Relaxed structures: Bi2Sb2STe5

Films of Bi2Sb2STe5 with (010) faces were cut to different thicknesses. Each has the bulk's composition, and bare surfaces. Indices refer to the conventional cell of the ordered crystal (Cm). The in-plane lattice was held at the bulk's, and all atoms relaxed.

The (010) surface of Bi2Sb2STe5 (Cm), 4.3 Å film, relaxed in PBEsol:
20
Lattice="7.3551 -0.0002 0 -2.5161 20.0514 0 0 0 15.1325" pbc="T T F"
Te 6.089 10.005 5.582
Sb 3.209 11.856 5.74
Te 1.011 13.693 5.819
Te 4.022 6.377 6.039
Bi 1.608 8.04 5.96
S 4.616 13.418 6.97
Te 3.614 0.124 7.311
Te -0.961 16.439 7.264
Sb -0.641 12.103 7.368
Bi 4.046 18.227 7.397
Bi 5.304 8.202 7.736
Sb 0.618 2.077 7.765
Te 2.356 10.15 7.821
Te 0.297 6.414 7.868
S 5.874 3.393 8.162
Te 2.764 16.402 9.094
Bi 0.349 18.066 9.172
Te 2.269 3.667 9.313
Sb 4.467 1.83 9.393
Te 4.831 20.031 9.55

The (010) surface of Bi2Sb2STe5 (Cm), 6.4 Å film, relaxed in PBEsol:
30
Lattice="7.3551 -0.0002 0 -2.5161 20.0514 0 0 0 17.2649" pbc="T T F"
Te -0.534 17.949 5.646
Te 3.644 0.135 6.298
Te 3.573 6.107 6.339
Bi 4.012 18.69 6.296
Bi 1.076 7.6 6.447
Te 5.83 9.689 6.44
Sb 1.009 2.324 6.496
S 6.057 3.279 6.723
Sb 3.183 11.638 6.696
Te 1.192 13.585 7.214
Te 0.321 0.409 8.632
Sb 5.06 2.044 8.632
Te 2.399 3.731 8.632
Te -0.114 6.008 8.632
Bi 4.719 7.633 8.632
Te 2.022 9.585 8.632
Sb -0.625 11.23 8.632
S 4.391 12.652 8.632
Te 3.28 17.005 8.632
Bi 0.501 18.402 8.632
Te 1.192 13.585 10.051
S 6.057 3.279 10.542
Sb 3.183 11.638 10.569
Sb 1.009 2.324 10.768
Bi 1.076 7.6 10.818
Te 5.83 9.689 10.825
Te 3.573 6.107 10.926
Te 3.644 0.135 10.967
Bi 4.012 18.69 10.968
Te -0.534 17.949 11.618

The (010) surface of Bi2Sb2STe5 (Cm), 8.5 Å film, relaxed in PBEsol:
40
Lattice="7.3551 -0.0002 0 -2.5161 20.0514 0 0 0 19.3974" pbc="T T F"
Te 3.819 8.852 3.568
Bi 1.307 10.004 4.575
Te 0.093 7.53 5.41
Te -1.268 11.871 5.665
Bi 4.966 9.069 6.19
Sb 3.169 13.18 6.337
S 6.318 1.53 7.152
Te 3.914 6.197 7.279
Te 2.185 10.683 7.302
Sb 1.01 0.151 7.541
Te 1.118 14.875 7.529
Te 2.59 2.365 8.079
Bi 1.422 7.527 8.298
Sb -0.569 12.749 8.339
S 4.447 13.801 8.326
Te 1.364 18.378 8.342
Te 0.057 4.987 8.611
Sb 4.889 0.9 9.047
Te -1.113 9.305 9.258
Bi 3.834 16.504 9.507
Bi 5.092 6.478 9.89
Te -2.371 19.331 10.139
Sb 3.63 10.926 10.351
Te -1.201 15.012 10.786
Sb 0.689 2.723 11.058
S 5.705 3.775 11.071
Te 2.622 8.352 11.055
Bi 0.164 17.552 11.1
Te 1.332 12.391 11.318
Te 2.376 4.849 11.868
Sb -0.248 10.177 11.856
Te 3.443 0.658 12.096
Te 2.656 16.223 12.119
S 5.06 11.556 12.246
Sb 4.427 3.155 13.06
Bi 3.708 19.095 13.207
Te -0.01 1.845 13.732
Te -1.165 17.556 13.987
Bi 0.049 20.03 14.822
Te 2.56 18.878 15.829
